AgZrRuRh (F-43m)

AgZrRuRh was modelled from MgZrRuRh (F-43m) by replacing Mg by Ag.

Our DFT code relaxed the cell in r2SCAN, with our DFT code's soft PAW datasets, plane waves to 500 eV, Gaussian smearing of 0.1 eV. A copy was also relaxed with the hybrid HSE06 (our DFT code).

Computing times, on virtual CPUs of a shared AMD EPYC server
Method | k-points | One run
r2SCAN (our DFT code) | 10×10×10 | 23 s on 1 CPU
r2SCAN-L (VASP) | 10×10×10 | not given
rSCAN (GPAW) | 10×10×10 | not given
HSE06 (our DFT code) | 8×8×8 | 42 s on 4 CPUs
HSEsol (our DFT code) | 8×8×8 | 41 s on 4 CPUs
One run is the wall time to compute the 4-atom cell from scratch, at fixed geometry with those k-points, plus any analysis of its bands, orbitals and charges, which differs between methods.

A machine-learned potential finds that this structure, once disturbed, distorts and gains at least 24 meV per atom. The plasma energy is the unscreened one, from the bands' slopes on the Fermi surface, which was sampled on a fine grid of its own, and not on the k-mesh. It is not the plasmon's energy, which is shifted by transitions between bands. Among metals that have been measured, Drude fits to optical data mostly come within 10% of such values for simple and noble metals. They are up to about 40% lower for transition metals and their compounds, and lower still for strongly correlated ones. The product ρλ of resistivity and mean free path follows from the Fermi surface alone, which was sampled on a fine grid of its own, and not on the k-mesh. It assumes one mean free path λ for all electrons, and gives neither ρ nor λ by itself. The smaller it is, the less resistivity a thin film's or wire's surfaces add. As a guide to real films it is rough: among metals that have been measured, fits to resistivity against thickness match it for some, and are larger for most, at times tenfold. HSE06 tends to make a metal's bands too wide and its moments too large, so a GGA is often nearer to measurement.

{"space_group": "F-43m (No. 216)", "abc_angstrom": [6.382, 6.382, 6.382], "angles": [90, 90, 90], "sites": [["Ag", "4a", 0, 0, 0], ["Zr", "4b", 0, 0, 0.5], ["Ru", "4c", 0.25, 0.25, 0.25], ["Rh", "4d", 0.25, 0.25, 0.75]]}

At 0 K, PBEsol in our DFT code finds no imaginary vibration at the zone centre, though the machine-learned potential PET-OMat-S finds it unstable, with imaginary vibration in a supercell of 32 atoms (down to 48i cm⁻¹).

Formation energy (eV/atom): r2SCAN gives −0.166, HSE06 gives −0.225
Volume per atom (Å³): r2SCAN gives 16.25, HSE06 gives 16.19
Drude plasma energy (mean over directions), in eV: r2SCAN gives 4.31
Resistivity times mean free path, ρλ (mean over directions), in 10⁻¹⁶ Ω m²: r2SCAN gives 8.51

It has no band gap in r2SCAN, and the states at the Fermi level are mainly Ru d and Rh d. It has none in HSE06 or HSEsol either.